Relaxed structures: K2PtS2

In K2PtS2, every K atom was replaced by Na, Rb or Cs. Each began in the structure of K2PtS2, and the atoms and the lattice relaxed within its symmetry.

K2PtS2 (Immm), relaxed in OFR2 (VASP):
{"group": "Immm", "cell": {"a": 3.61, "b": 6.999, "c": 9.314}, "sites": [["K", "4i", 0, 0, 0.3063], ["Pt", "2b", 0, 0.5, 0.5], ["S", "4g", 0, 0.2189, 0]]}

K2PtS2 (Immm), relaxed in HSE06 (our DFT code):
{"group": "Immm", "cell": {"a": 3.61, "b": 7.139, "c": 9.481}, "sites": [["K", "4i", 0, 0, 0.3075], ["Pt", "2b", 0, 0.5, 0.5], ["S", "4g", 0, 0.2141, 0]]}

K2PtS2 (Immm), relaxed in HSE12s+SOC (our DFT code):
{"group": "Immm", "cell": {"a": 3.596, "b": 7.145, "c": 9.462}, "sites": [["K", "4i", 0, 0, 0.3079], ["Pt", "2b", 0, 0.5, 0.5], ["S", "4g", 0, 0.2142, 0]]}

K2PtS2 (Immm), relaxed in WC (SIESTA):
{"group": "Immm", "cell": {"a": 3.62, "b": 6.986, "c": 9.406}, "sites": [["K", "4i", 0, 0, 0.3051], ["Pt", "2b", 0, 0.5, 0.5], ["S", "4g", 0, 0.2193, 0]]}

Na2PtS2 (Immm), relaxed in LDA (GPAW):
{"group": "Immm", "cell": {"a": 3.48, "b": 6.52, "c": 8.305}, "sites": [["Na", "4i", 0, 0, 0.2999], ["Pt", "2b", 0, 0.5, 0.5], ["S", "4g", 0, 0.2364, 0]]}

Na2PtS2 (Immm), relaxed in OFR2 (VASP):
{"group": "Immm", "cell": {"a": 3.513, "b": 6.623, "c": 8.36}, "sites": [["Na", "4i", 0, 0, 0.2994], ["Pt", "2b", 0, 0.5, 0.5], ["S", "4g", 0, 0.2364, 0]]}

Na2PtS2 (Immm), relaxed in r2SCAN+SOC (our DFT code):
{"group": "Immm", "cell": {"a": 3.525, "b": 6.704, "c": 8.426}, "sites": [["Na", "4i", 0, 0, 0.3003], ["Pt", "2b", 0, 0.5, 0.5], ["S", "4g", 0, 0.2336, 0]]}

Na2PtS2 (Immm), relaxed in HSE12s+SOC (our DFT code):
{"group": "Immm", "cell": {"a": 3.511, "b": 6.728, "c": 8.471}, "sites": [["Na", "4i", 0, 0, 0.3018], ["Pt", "2b", 0, 0.5, 0.5], ["S", "4g", 0, 0.2314, 0]]}

Na2PtS2 (Immm), relaxed in WC (SIESTA):
{"group": "Immm", "cell": {"a": 3.535, "b": 6.625, "c": 8.547}, "sites": [["Na", "4i", 0, 0, 0.2983], ["Pt", "2b", 0, 0.5, 0.5], ["S", "4g", 0, 0.236, 0]]}

Rb2PtS2 (Immm), relaxed in LDA (GPAW):
{"group": "Immm", "cell": {"a": 3.603, "b": 7.067, "c": 9.6}, "sites": [["Pt", "2b", 0, 0.5, 0.5], ["Rb", "4i", 0, 0, 0.3091], ["S", "4g", 0, 0.2116, 0]]}

Rb2PtS2 (Immm), relaxed in OFR2 (VASP):
{"group": "Immm", "cell": {"a": 3.643, "b": 7.217, "c": 9.767}, "sites": [["Pt", "2b", 0, 0.5, 0.5], ["Rb", "4i", 0, 0, 0.3078], ["S", "4g", 0, 0.2109, 0]]}

Rb2PtS2 (Immm), relaxed in r2SCAN+SOC (our DFT code):
{"group": "Immm", "cell": {"a": 3.646, "b": 7.335, "c": 9.884}, "sites": [["Pt", "2b", 0, 0.5, 0.5], ["Rb", "4i", 0, 0, 0.3083], ["S", "4g", 0, 0.2084, 0]]}

Rb2PtS2 (Immm), relaxed in HSE06 (our DFT code):
{"group": "Immm", "cell": {"a": 3.643, "b": 7.358, "c": 9.932}, "sites": [["Pt", "2b", 0, 0.5, 0.5], ["Rb", "4i", 0, 0, 0.3088], ["S", "4g", 0, 0.2065, 0]]}

Rb2PtS2 (Immm), relaxed in HSE12s+SOC (our DFT code):
{"group": "Immm", "cell": {"a": 3.628, "b": 7.362, "c": 9.908}, "sites": [["Pt", "2b", 0, 0.5, 0.5], ["Rb", "4i", 0, 0, 0.3092], ["S", "4g", 0, 0.2068, 0]]}

Rb2PtS2 (Immm), relaxed in WC (SIESTA):
{"group": "Immm", "cell": {"a": 3.653, "b": 7.187, "c": 9.823}, "sites": [["Pt", "2b", 0, 0.5, 0.5], ["Rb", "4i", 0, 0, 0.3069], ["S", "4g", 0, 0.2118, 0]]}

Cs2PtS2 (Immm), relaxed in r2SCAN (our DFT code):
{"group": "Immm", "cell": {"a": 3.702, "b": 7.538, "c": 10.47}, "sites": [["Cs", "4i", 0, 0, 0.3087], ["Pt", "2b", 0, 0.5, 0.5], ["S", "4g", 0, 0.2006, 0]]}

Cs2PtS2 (Immm), relaxed in LDA (GPAW):
{"group": "Immm", "cell": {"a": 3.648, "b": 7.234, "c": 10.156}, "sites": [["Cs", "4i", 0, 0, 0.3094], ["Pt", "2b", 0, 0.5, 0.5], ["S", "4g", 0, 0.2045, 0]]}

Cs2PtS2 (Immm), relaxed in OFR2 (VASP):
{"group": "Immm", "cell": {"a": 3.691, "b": 7.399, "c": 10.316}, "sites": [["Cs", "4i", 0, 0, 0.3084], ["Pt", "2b", 0, 0.5, 0.5], ["S", "4g", 0, 0.2036, 0]]}

Cs2PtS2 (Immm), relaxed in r2SCAN+SOC (our DFT code):
{"group": "Immm", "cell": {"a": 3.698, "b": 7.544, "c": 10.474}, "sites": [["Cs", "4i", 0, 0, 0.3087], ["Pt", "2b", 0, 0.5, 0.5], ["S", "4g", 0, 0.2007, 0]]}

Cs2PtS2 (Immm), relaxed in HSE06 (our DFT code):
{"group": "Immm", "cell": {"a": 3.693, "b": 7.571, "c": 10.475}, "sites": [["Cs", "4i", 0, 0, 0.3094], ["Pt", "2b", 0, 0.5, 0.5], ["S", "4g", 0, 0.1988, 0]]}

Cs2PtS2 (Immm), relaxed in HSE12s+SOC (our DFT code):
{"group": "Immm", "cell": {"a": 3.677, "b": 7.577, "c": 10.455}, "sites": [["Cs", "4i", 0, 0, 0.3098], ["Pt", "2b", 0, 0.5, 0.5], ["S", "4g", 0, 0.1992, 0]]}

Cs2PtS2 (Immm), relaxed in WC (SIESTA):
{"group": "Immm", "cell": {"a": 3.697, "b": 7.344, "c": 10.293}, "sites": [["Cs", "4i", 0, 0, 0.3077], ["Pt", "2b", 0, 0.5, 0.5], ["S", "4g", 0, 0.2053, 0]]}

Rb2PtS2 (Immm), held on the lattice of K2PtS2, relaxed in r2SCAN (our DFT code):
{"group": "Immm", "cell": {"a": 3.617, "b": 7.106, "c": 9.402}, "sites": [["Pt", "2b", 0, 0.5, 0.5], ["Rb", "4i", 0, 0, 0.3098], ["S", "4g", 0, 0.2137, 0]]}

Rb2PtS2 (Immm), held on the lattice of K2PtS2, relaxed in PBEsol (our DFT code):
{"group": "Immm", "cell": {"a": 3.608, "b": 6.986, "c": 9.368}, "sites": [["Pt", "2b", 0, 0.5, 0.5], ["Rb", "4i", 0, 0, 0.3094], ["S", "4g", 0, 0.2146, 0]]}

Rb2PtS2 (Immm), held on the lattice of K2PtS2, relaxed in LDA (GPAW):
{"group": "Immm", "cell": {"a": 3.57, "b": 6.845, "c": 9.135}, "sites": [["Pt", "2b", 0, 0.5, 0.5], ["Rb", "4i", 0, 0, 0.3102], ["S", "4g", 0, 0.2173, 0]]}

Rb2PtS2 (Immm), held on the lattice of K2PtS2, relaxed in OFR2 (VASP):
{"group": "Immm", "cell": {"a": 3.61, "b": 6.999, "c": 9.314}, "sites": [["Pt", "2b", 0, 0.5, 0.5], ["Rb", "4i", 0, 0, 0.3092], ["S", "4g", 0, 0.2163, 0]]}

Rb2PtS2 (Immm), held on the lattice of K2PtS2, relaxed in r2SCAN+SOC (our DFT code):
{"group": "Immm", "cell": {"a": 3.614, "b": 7.11, "c": 9.409}, "sites": [["Pt", "2b", 0, 0.5, 0.5], ["Rb", "4i", 0, 0, 0.3098], ["S", "4g", 0, 0.2137, 0]]}

Rb2PtS2 (Immm), held on the lattice of K2PtS2, relaxed in HSE06 (our DFT code):
{"group": "Immm", "cell": {"a": 3.61, "b": 7.139, "c": 9.481}, "sites": [["Pt", "2b", 0, 0.5, 0.5], ["Rb", "4i", 0, 0, 0.3099], ["S", "4g", 0, 0.2119, 0]]}

Rb2PtS2 (Immm), held on the lattice of K2PtS2, relaxed in HSE12s+SOC (our DFT code):
{"group": "Immm", "cell": {"a": 3.597, "b": 7.145, "c": 9.461}, "sites": [["Pt", "2b", 0, 0.5, 0.5], ["Rb", "4i", 0, 0, 0.3102], ["S", "4g", 0, 0.212, 0]]}

Rb2PtS2 (Immm), held on the lattice of K2PtS2, relaxed in WC (SIESTA):
{"group": "Immm", "cell": {"a": 3.62, "b": 6.986, "c": 9.406}, "sites": [["Pt", "2b", 0, 0.5, 0.5], ["Rb", "4i", 0, 0, 0.3078], ["S", "4g", 0, 0.2171, 0]]}
